Relaxed structures: Ba5Sn2Bi

In Ba5Sn2Bi, one Bi atom in 4 was replaced by P or Pb. All runs used one cell of 32 atoms, in which the atoms and the lattice relaxed.

Ba5Sn2Bi (Fmmm), relaxed in r2SCAN:
{"group": "Fmmm", "cell": {"a": 13.018, "b": 13.021, "c": 16.556}, "sites": [["Ba", "8e", 0.25, 0.25, 0], ["Ba", "16m", 0, 0.1735, 0.1429], ["Ba", "16n", 0.1735, 0, 0.3571], ["Bi", "8f", 0.25, 0.25, 0.25], ["Sn", "8g", 0.1168, 0, 0], ["Sn", "8h", 0, 0.1168, 0.5]]}

Ba5Sn2Bi (Fmmm), relaxed in PBEsol:
{"group": "Fmmm", "cell": {"a": 12.853, "b": 12.855, "c": 16.007}, "sites": [["Ba", "8e", 0.25, 0.25, 0], ["Ba", "16m", 0, 0.1734, 0.1443], ["Ba", "16n", 0.1734, 0, 0.3557], ["Bi", "8f", 0.25, 0.25, 0.25], ["Sn", "8g", 0.1174, 0, 0], ["Sn", "8h", 0, 0.1174, 0.5]]}

P substituting for Bi in Ba5Sn2Bi (Fmmm), 1 in 4, relaxed in r2SCAN:
{"group": "C222", "cell": {"a": 12.872, "b": 16.638, "c": 12.887}, "sites": [["Ba", "4g", 0, 0.2788, 0], ["Ba", "4h", 0, 0.2352, 0.5], ["Ba", "8l", 0.0732, 0.1065, 0.2356], ["Ba", "8l", 0.0772, 0.394, 0.2556], ["Ba", "8l", 0.231, 0.1051, 0.9267], ["Ba", "8l", 0.2472, 0.3926, 0.5764], ["Bi", "2b", 0, 0.5, 0], ["Bi", "2c", 0, 0.5, 0.5], ["Bi", "2d", 0, 0, 0.5], ["P", "2a", 0, 0, 0], ["Sn", "4k", 0.25, 0.25, 0.1319], ["Sn", "4k", 0.25, 0.25, 0.3655], ["Sn", "8l", 0.1332, 0.2517, 0.7519]]}

P substituting for Bi in Ba5Sn2Bi (Fmmm), 1 in 4, relaxed in PBEsol:
{"group": "C222", "cell": {"a": 12.677, "b": 16.177, "c": 12.693}, "sites": [["Ba", "4g", 0, 0.2772, 0], ["Ba", "4h", 0, 0.2366, 0.5], ["Ba", "8l", 0.0732, 0.1053, 0.2357], ["Ba", "8l", 0.0775, 0.3956, 0.2544], ["Ba", "8l", 0.2315, 0.1036, 0.9263], ["Ba", "8l", 0.2481, 0.3939, 0.5763], ["Bi", "2b", 0, 0.5, 0], ["Bi", "2c", 0, 0.5, 0.5], ["Bi", "2d", 0, 0, 0.5], ["P", "2a", 0, 0, 0], ["Sn", "4k", 0.25, 0.25, 0.1309], ["Sn", "4k", 0.25, 0.25, 0.3658], ["Sn", "8l", 0.1325, 0.2522, 0.7518]]}

Pb substituting for Bi in Ba5Sn2Bi (Fmmm), 1 in 4, relaxed in r2SCAN:
{"group": "C222", "cell": {"a": 12.964, "b": 16.776, "c": 12.962}, "sites": [["Ba", "4g", 0, 0.2375, 0], ["Ba", "4h", 0, 0.2444, 0.5], ["Ba", "8l", 0.0733, 0.3906, 0.2484], ["Ba", "8l", 0.0759, 0.1059, 0.249], ["Ba", "8l", 0.2471, 0.3922, 0.9256], ["Ba", "8l", 0.2476, 0.3923, 0.5747], ["Bi", "2b", 0, 0.5, 0], ["Bi", "2c", 0, 0.5, 0.5], ["Bi", "2d", 0, 0, 0.5], ["Pb", "2a", 0, 0, 0], ["Sn", "4k", 0.25, 0.25, 0.1348], ["Sn", "4k", 0.25, 0.25, 0.3665], ["Sn", "8l", 0.1341, 0.2494, 0.749]]}

Pb substituting for Bi in Ba5Sn2Bi (Fmmm), 1 in 4, relaxed in PBEsol:
{"group": "C222", "cell": {"a": 12.773, "b": 16.294, "c": 12.772}, "sites": [["Ba", "4g", 0, 0.2384, 0], ["Ba", "4h", 0, 0.2442, 0.5], ["Ba", "8l", 0.0738, 0.3924, 0.2487], ["Ba", "8l", 0.0764, 0.1044, 0.2493], ["Ba", "8l", 0.2473, 0.3938, 0.925], ["Ba", "8l", 0.2478, 0.3939, 0.575], ["Bi", "2b", 0, 0.5, 0], ["Bi", "2c", 0, 0.5, 0.5], ["Bi", "2d", 0, 0, 0.5], ["Pb", "2a", 0, 0, 0], ["Sn", "4k", 0.25, 0.25, 0.1341], ["Sn", "4k", 0.25, 0.25, 0.3672], ["Sn", "8l", 0.1334, 0.2493, 0.7491]]}
